Relaxed structures: ScInZr2N4

In ScInZr2N4, every Sc atom was replaced by Al, Ga or Y. Each began in the structure of ScInZr2N4, and the atoms and the lattice relaxed within its symmetry.

GaInZr2N4 (Cmmm), held on the lattice of ScInZr2N4, relaxed in PBEsol (VASP):
{"group": "Cmmm", "cell": {"a": 6.413, "b": 9.187, "c": 3.222}, "sites": [["Ga", "2d", 0, 0, 0.5], ["In", "2c", 0, 0.5, 0.5], ["N", "4g", 0.2364, 0, 0], ["N", "4j", 0, 0.2393, 0.5], ["Zr", "4e", 0.25, 0.25, 0]]}
